Computed properties of Na10In2Se7S (Pm)

Na10In2Se7S was derived from Na5InS4 (P21/m) by replacing 87.5% of the S by Se in an ordered pattern.

VASP relaxed the cell in PBEsol, with PBE PAW potentials (Na_pv, S, Se, In_d), a 450 eV cutoff, Gaussian smearing of 0.02 eV. That geometry also served for the hybrid HSE06@PBE (GPAW). A copy was also relaxed with the machine-learned potential MACE-MPA-0.

Computing times, on virtual CPUs of a shared server
Method | k-points | One run
PBEsol (VASP) | 3×3×3 | not given
HSE06@PBE (GPAW) | 2×2×2 | 3.3 min on 6 CPUs
MACE-MPA-0 | n/a | under 1 s on 1 CPU
One run is the wall time to compute the 20-atom cell from scratch, at fixed geometry with those k-points, plus any analysis of its bands, orbitals and charges, which differs between methods.

The formation energy's elemental references include the S8 molecule.

The crystal is monoclinic (Pm). Its primitive cell in POSCAR format:
Na10In2Se7S
1.0
-0.1001 6.9042 0
0 0 9.1571
8.0813 0.0346 0
Na Se S In
10 7 1 2
Direct
0.3421 0.4872 0.3308
0.6553 0.9808 0.6655
0.6553 0.5192 0.6655
0.3421 0.0128 0.3308
0.0302 0.75 0.4664
0.9803 0.25 0.5203
0.3264 0.75 0.8494
0.6642 0.25 0.1624
0.9966 0.0009 0.0005
0.9966 0.4991 0.0005
0.2313 0.25 0.1256
0.7676 0.75 0.8775
0.7745 0.9812 0.3274
0.2263 0.4827 0.6728
0.2263 0.0173 0.6728
0.7745 0.5188 0.3274
0.7374 0.25 0.8218
0.2767 0.75 0.182
0.3607 0.25 0.8238
0.6357 0.75 0.1768

Property | Method and value
Band gap (eV) | PBEsol gives 1.48, HSE06@PBE gives 2.38
Formation energy (eV/atom) | PBEsol gives −0.974, MACE-MPA-0 gives −1.008
Volume per atom (Å³) | PBEsol gives 25.55, MACE-MPA-0 gives 26.79
Bulk modulus (GPa) | MACE-MPA-0 gives 21

In PBEsol the gap is direct; the valence edge is mainly Se p; the conduction edge is mainly Se s, In s and Na s.

At 0 K, MACE-MPA-0 finds no imaginary vibration in a supercell of 80 atoms.